Relaxed structures: MoReSe4

Sheets with different numbers of (100) layers were taken from layered MoReSe4, stacked as in the bulk. Indices refer to the conventional cell of the ordered crystal (Pmma). Each sheet stands free in vacuum, and its atoms and in-plane lattice relaxed.

MoReSe4 (Pmma), relaxed in PBE+D3(BJ) (GPAW):
{"group": "Pmma", "cell": {"a": 12.77, "b": 3.218, "c": 5.665}, "sites": [["Mo", "2f", 0.25, 0.5, 0.1878], ["Re", "2e", 0.25, 0, 0.6377], ["Se", "4i", 0.1106, 0, 0.3289], ["Se", "4j", 0.124, 0.5, 0.8328]]}

A sheet of MoReSe4 (Pmma), 1 layer, relaxed in PBE+D3(BJ) (GPAW):
6
Lattice="3.203 0 0 0 5.7078 0 0 0 16.562" pbc="T T F"
Se 0 3.831 6.477
Se 1.601 0.95 6.694
Re 0 2.105 8.281
Mo 1.601 4.611 8.281
Se 1.601 0.95 9.868
Se 0 3.831 10.085

A sheet of MoReSe4 (Pmma), 2 layers, relaxed in PBE+D3(BJ) (GPAW):
12
Lattice="3.2122 0 0 0 5.6817 0 0 0 22.9558" pbc="T T F"
Se 0 3.799 6.482
Se 1.606 0.942 6.678
Re 0 2.065 8.278
Mo 1.606 4.594 8.268
Se 1.606 0.936 9.879
Se 0 3.806 10.065
Se 0 1.875 12.891
Se 1.606 4.746 13.077
Mo 1.606 1.088 14.688
Re 0 3.617 14.678
Se 1.606 4.74 16.277
Se 0 1.883 16.474
